Relaxed structures: Al4P3As

In Al4P3As, one P atom in 18 (site 2 of 2) was replaced by C, S or Sn. All runs used one cell of 48 atoms, in which the atoms and the lattice relaxed.

C substituting for P (site 2 of 2) in Al4P3As (Amm2), 1 in 18, relaxed in r2SCAN:
{"group": "C2", "cell": {"a": 17.336, "b": 10.983, "c": 10.971, "beta": 108.45}, "sites": [["Al", "4c", 0.0694, 0.7328, 0.1383], ["Al", "4c", 0.0711, 0.5206, 0.9297], ["Al", "4c", 0.0808, 0.2546, 0.6656], ["Al", "4c", 0.0832, 0.9982, 0.4135], ["Al", "4c", 0.0833, 0.9932, 0.9168], ["Al", "4c", 0.0837, 0.4949, 0.4153], ["Al", "4c", 0.0856, 0.254, 0.171], ["Al", "4c", 0.0858, 0.7517, 0.6727], ["Al", "4c", 0.2489, 0.4952, 0.2501], ["Al", "4c", 0.2493, 0.756, 0.9957], ["Al", "4c", 0.25, 0.251, 0.5002], ["Al", "4c", 0.25, 0.4985, 0.7541], ["As", "2a", 0, 0.1258, 0], ["As", "2b", 0, 0.6252, 0.5], ["As", "4c", 0.1632, 0.6276, 0.3266], ["As", "4c", 0.1666, 0.1253, 0.8338], ["C", "2a", 0, 0.6253, 0], ["P", "2b", 0, 0.1242, 0.5], ["P", "4c", 0.0013, 0.3802, 0.7562], ["P", "4c", 0.0014, 0.8692, 0.246], ["P", "4c", 0.1631, 0.3803, 0.0797], ["P", "4c", 0.1639, 0.8695, 0.0838], ["P", "4c", 0.1653, 0.6232, 0.8383], ["P", "4c", 0.1663, 0.8746, 0.5828], ["P", "4c", 0.1669, 0.3747, 0.5845], ["P", "4c", 0.1682, 0.1243, 0.3336]]}

C substituting for P (site 2 of 2) in Al4P3As (Amm2), 1 in 18, relaxed in PBEsol:
{"group": "C2", "cell": {"a": 17.31, "b": 10.965, "c": 10.956, "beta": 108.43}, "sites": [["Al", "4c", 0.0692, 0.7329, 0.138], ["Al", "4c", 0.071, 0.5209, 0.9298], ["Al", "4c", 0.0806, 0.2546, 0.6655], ["Al", "4c", 0.0831, 0.9982, 0.4134], ["Al", "4c", 0.0834, 0.9928, 0.9168], ["Al", "4c", 0.0836, 0.4946, 0.4151], ["Al", "4c", 0.0858, 0.2543, 0.1713], ["Al", "4c", 0.0859, 0.7516, 0.6731], ["Al", "4c", 0.2487, 0.4949, 0.2501], ["Al", "4c", 0.2491, 0.7563, 0.9954], ["Al", "4c", 0.2499, 0.2511, 0.5001], ["Al", "4c", 0.25, 0.4984, 0.7542], ["As", "2a", 0, 0.1259, 0], ["As", "2b", 0, 0.6253, 0.5], ["As", "4c", 0.163, 0.6282, 0.3263], ["As", "4c", 0.1668, 0.1254, 0.8339], ["C", "2a", 0, 0.6253, 0], ["P", "2b", 0, 0.1241, 0.5], ["P", "4c", 0.0017, 0.8689, 0.246], ["P", "4c", 0.0017, 0.3805, 0.7568], ["P", "4c", 0.1628, 0.3807, 0.079], ["P", "4c", 0.1637, 0.8691, 0.0843], ["P", "4c", 0.1653, 0.6228, 0.8387], ["P", "4c", 0.1662, 0.8747, 0.5827], ["P", "4c", 0.1669, 0.3748, 0.5846], ["P", "4c", 0.1683, 0.1243, 0.3336]]}

S substituting for P (site 2 of 2) in Al4P3As (Amm2), 1 in 18, relaxed in r2SCAN:
{"group": "C2", "cell": {"a": 17.461, "b": 11.052, "c": 11.021, "beta": 108.4}, "sites": [["Al", "4c", 0.0817, 0.2522, 0.6636], ["Al", "4c", 0.0831, 0.9963, 0.9167], ["Al", "4c", 0.0834, 0.4955, 0.4174], ["Al", "4c", 0.0836, 0.0004, 0.4165], ["Al", "4c", 0.0841, 0.7557, 0.1675], ["Al", "4c", 0.0849, 0.7518, 0.6693], ["Al", "4c", 0.0851, 0.2514, 0.1701], ["Al", "4c", 0.0859, 0.4966, 0.9144], ["Al", "4c", 0.2487, 0.2521, 0.4975], ["Al", "4c", 0.2491, 0.9956, 0.7498], ["Al", "4c", 0.2492, 0.7525, 0.9976], ["Al", "4c", 0.2498, 0.4998, 0.75], ["As", "2a", 0, 0.1257, 0], ["As", "2b", 0, 0.6252, 0.5], ["As", "4c", 0.1663, 0.6242, 0.332], ["As", "4c", 0.1663, 0.1256, 0.8333], ["P", "2b", 0, 0.1246, 0.5], ["P", "4c", 0.0003, 0.8743, 0.7506], ["P", "4c", 0.0005, 0.3756, 0.2493], ["P", "4c", 0.1663, 0.3757, 0.0839], ["P", "4c", 0.1664, 0.8747, 0.5827], ["P", "4c", 0.1666, 0.8748, 0.0824], ["P", "4c", 0.1667, 0.6257, 0.8342], ["P", "4c", 0.1668, 0.3747, 0.5839], ["P", "4c", 0.1673, 0.1247, 0.3335], ["S", "2a", 0, 0.6252, 0]]}

S substituting for P (site 2 of 2) in Al4P3As (Amm2), 1 in 18, relaxed in PBEsol:
{"group": "C2", "cell": {"a": 17.438, "b": 11.038, "c": 11.004, "beta": 108.4}, "sites": [["Al", "4c", 0.0815, 0.2524, 0.6635], ["Al", "4c", 0.0831, 0.9961, 0.9166], ["Al", "4c", 0.0834, 0.4953, 0.4175], ["Al", "4c", 0.0836, 0.0004, 0.4163], ["Al", "4c", 0.0839, 0.7555, 0.1671], ["Al", "4c", 0.0851, 0.7519, 0.6695], ["Al", "4c", 0.0853, 0.2514, 0.1704], ["Al", "4c", 0.0858, 0.4969, 0.9146], ["Al", "4c", 0.2487, 0.2522, 0.4975], ["Al", "4c", 0.249, 0.9953, 0.7497], ["Al", "4c", 0.2493, 0.7528, 0.9975], ["Al", "4c", 0.2498, 0.4998, 0.7501], ["As", "2a", 0, 0.1258, 0], ["As", "2b", 0, 0.6253, 0.5], ["As", "4c", 0.1663, 0.6241, 0.332], ["As", "4c", 0.1663, 0.1257, 0.8332], ["P", "2b", 0, 0.1244, 0.5], ["P", "4c", 0.0003, 0.8743, 0.7504], ["P", "4c", 0.0005, 0.3755, 0.2493], ["P", "4c", 0.1662, 0.3757, 0.084], ["P", "4c", 0.1663, 0.8746, 0.5825], ["P", "4c", 0.1667, 0.8748, 0.0824], ["P", "4c", 0.1668, 0.6258, 0.8343], ["P", "4c", 0.1669, 0.3746, 0.584], ["P", "4c", 0.1674, 0.1245, 0.3336], ["S", "2a", 0, 0.6251, 0]]}

Sn substituting for P (site 2 of 2) in Al4P3As (Amm2), 1 in 18, spin-polarized, relaxed in r2SCAN:
{"group": "C2", "cell": {"a": 17.575, "b": 11.17, "c": 11.09, "beta": 108.93}, "sites": [["Al", "4c", 0.0824, 0.4957, 0.4156], ["Al", "4c", 0.0825, 0.2505, 0.6608], ["Al", "4c", 0.0833, 0.0025, 0.4193], ["Al", "4c", 0.0841, 0.9991, 0.9162], ["Al", "4c", 0.0849, 0.7523, 0.669], ["Al", "4c", 0.085, 0.2516, 0.1703], ["Al", "4c", 0.0851, 0.7705, 0.1712], ["Al", "4c", 0.0903, 0.4874, 0.9085], ["Al", "4c", 0.2459, 0.7485, 0.9955], ["Al", "4c", 0.2489, 0.2523, 0.4977], ["Al", "4c", 0.2492, 0.4947, 0.2484], ["Al", "4c", 0.2499, 0.0034, 0.2534], ["As", "2a", 0, 0.1253, 0], ["As", "2b", 0, 0.6251, 0.5], ["As", "4c", 0.1649, 0.6252, 0.3299], ["As", "4c", 0.1679, 0.1256, 0.8324], ["P", "2b", 0, 0.1241, 0.5], ["P", "4c", 0.0003, 0.3687, 0.7454], ["P", "4c", 0.0013, 0.8804, 0.7461], ["P", "4c", 0.1661, 0.1248, 0.3356], ["P", "4c", 0.1669, 0.8748, 0.5831], ["P", "4c", 0.1672, 0.3753, 0.5825], ["P", "4c", 0.1673, 0.6231, 0.8287], ["P", "4c", 0.1692, 0.8803, 0.0835], ["P", "4c", 0.1696, 0.3683, 0.0838], ["Sn", "2a", 0, 0.6151, 0]]}

Sn substituting for P (site 2 of 2) in Al4P3As (Amm2), 1 in 18, spin-polarized, relaxed in PBEsol:
{"group": "C2", "cell": {"a": 17.567, "b": 11.156, "c": 11.055, "beta": 108.92}, "sites": [["Al", "4c", 0.0822, 0.4959, 0.4151], ["Al", "4c", 0.0824, 0.2511, 0.6606], ["Al", "4c", 0.0832, 0.0024, 0.4192], ["Al", "4c", 0.0841, 0.9987, 0.9161], ["Al", "4c", 0.0845, 0.7526, 0.6695], ["Al", "4c", 0.085, 0.252, 0.1704], ["Al", "4c", 0.0856, 0.7698, 0.1696], ["Al", "4c", 0.091, 0.4873, 0.9103], ["Al", "4c", 0.2455, 0.7482, 0.9954], ["Al", "4c", 0.2488, 0.2526, 0.4976], ["Al", "4c", 0.2494, 0.4945, 0.2488], ["Al", "4c", 0.2498, 0.5041, 0.7462], ["As", "2a", 0, 0.1251, 0], ["As", "2b", 0, 0.6251, 0.5], ["As", "4c", 0.1651, 0.6252, 0.33], ["As", "4c", 0.1678, 0.1257, 0.8321], ["P", "2b", 0, 0.1241, 0.5], ["P", "4c", 0.0004, 0.3691, 0.7462], ["P", "4c", 0.0008, 0.8798, 0.7467], ["P", "4c", 0.1659, 0.1247, 0.3357], ["P", "4c", 0.1665, 0.8744, 0.5828], ["P", "4c", 0.1668, 0.623, 0.8286], ["P", "4c", 0.1672, 0.3755, 0.5823], ["P", "4c", 0.17, 0.881, 0.0838], ["P", "4c", 0.1701, 0.3674, 0.0845], ["Sn", "2a", 0, 0.6155, 0]]}
